Relaxed structures: NbC

Biaxial strain was applied to NbC in the (001) plane. Positive strain is tensile. The atoms and the rest of the lattice relaxed, so that the only stress is the imposed one.

NbC (Fm-3m), -0.8% biaxial strain in the (001) plane, relaxed in PBE (VASP):
{"group": "I4/mmm", "cell": {"a": 3.144, "c": 4.497}, "sites": [["C", "2b", 0, 0, 0.5], ["Nb", "2a", 0, 0, 0]]}

NbC (Fm-3m), +0.8% biaxial strain in the (001) plane, relaxed in PBE (VASP):
{"group": "I4/mmm", "cell": {"a": 3.195, "c": 4.47}, "sites": [["C", "2b", 0, 0, 0.5], ["Nb", "2a", 0, 0, 0]]}

NbC (Fm-3m), +1.6% biaxial strain in the (001) plane, relaxed in PBE (VASP):
{"group": "I4/mmm", "cell": {"a": 3.221, "c": 4.458}, "sites": [["C", "2b", 0, 0, 0.5], ["Nb", "2a", 0, 0, 0]]}

NbC (Fm-3m), +1.6% biaxial strain in the (001) plane, relaxed in LDA (GPAW):
{"group": "I4/mmm", "cell": {"a": 3.171, "c": 4.391}, "sites": [["C", "2b", 0, 0, 0.5], ["Nb", "2a", 0, 0, 0]]}

NbC (Fm-3m), +1.6% biaxial strain in the (001) plane, relaxed in SCAN (GPAW):
{"group": "I4/mmm", "cell": {"a": 3.209, "c": 4.441}, "sites": [["C", "2b", 0, 0, 0.5], ["Nb", "2a", 0, 0, 0]]}

NbC (Fm-3m), +1.6% biaxial strain in the (001) plane, other dimensions held, relaxed in PBE (VASP):
{"group": "I4/mmm", "cell": {"a": 3.221, "c": 4.483}, "sites": [["C", "2b", 0, 0, 0.5], ["Nb", "2a", 0, 0, 0]]}
